Relaxed structures: TiNbMoAl5

In TiNbMoAl5, every Nb atom was replaced by Ag or W. Each began in the structure of TiNbMoAl5, and the atoms and the lattice relaxed within its symmetry.

TiNbMoAl5 (P4/mmm), relaxed in PBEsol:
{"group": "P4/mmm", "cell": {"a": 3.896, "c": 8.219}, "sites": [["Al", "1a", 0, 0, 0], ["Al", "4i", 0, 0.5, 0.2511], ["Mo", "1d", 0.5, 0.5, 0.5], ["Nb", "1b", 0, 0, 0.5], ["Ti", "1c", 0.5, 0.5, 0]]}
